Tetragonal Mg14YSc from first principles

The starting structure is a calculated one from the Alexandria database (agm005762730).

Method
The geometry is from r2SCAN (our DFT code, 500 eV cutoff) under symmetry constraints. Single-point runs followed with LDA+SOC (GPAW) and all-electron LDA (VWN)+SOC (FLEUR). Values from PBEsol (our DFT code) follow a separate relaxation.

Computing times, on virtual CPUs of a shared AMD EPYC server
Method | k-points | One run
r2SCAN (our DFT code) | 5×5×4 | 79 s on 1 CPU
r2SCAN (VASP) | 5×5×4 | not given
PBEsol (our DFT code) | 5×5×4 | 31 s on 1 CPU
LDA+SOC (GPAW) | 5×5×4 | not given
LDA (VWN)+SOC (FLEUR) | 5×5×4 | not given
r2SCAN+SOC (our DFT code) | 5×5×4 | 2 min on 4 CPUs
HSE06 (our DFT code) | 5×5×4 | 49 s on 8 CPUs
One run is the wall time to compute the 16-atom cell from scratch, at fixed geometry with those k-points, plus any analysis of its bands, orbitals and charges, which differs between methods.

The density of states is a broadened average over interpolated bands, and can be 20% or more from the value at the Fermi level itself. The k-mesh alone can make changes of about 3% in the density of states, so its trend here is hardly resolved.

Properties
Property | Method and value
Formation energy (eV/atom) | r2SCAN gives −0.024, PBEsol gives −0.021
Bulk modulus (GPa) | PBEsol gives 40
Density of states within 0.4 eV of E_F (states/eV per atom) | r2SCAN gives 0.48, PBEsol gives 0.52, LDA+SOC gives 0.53, LDA (VWN)+SOC gives 0.53

Local-orbital optB88-vdW in the program CP2K has no result, as it failed a test of convergence.

Stability
At 0 K, PBEsol finds it unstable, with imaginary vibration at the zone centre (down to 42i cm⁻¹).

Structure
data_Mg14YSc
_symmetry_space_group_name_H-M 'P4/mmm'
_symmetry_Int_Tables_number 123
_cell_length_a 6.935
_cell_length_b 6.935
_cell_length_c 7.713
_cell_angle_alpha 90
_cell_angle_beta 90
_cell_angle_gamma 90
loop_
_atom_site_label
_atom_site_fract_x
_atom_site_fract_y
_atom_site_fract_z
Mg1 0 0 0.5
Mg2 0.5 0.5 0.5
Mg3 0 0.5 0.5
Mg4 0 0.5 0
Mg5 0.2548 0.2548 0.2608
Sc1 0.5 0.5 0
Y1 0 0 0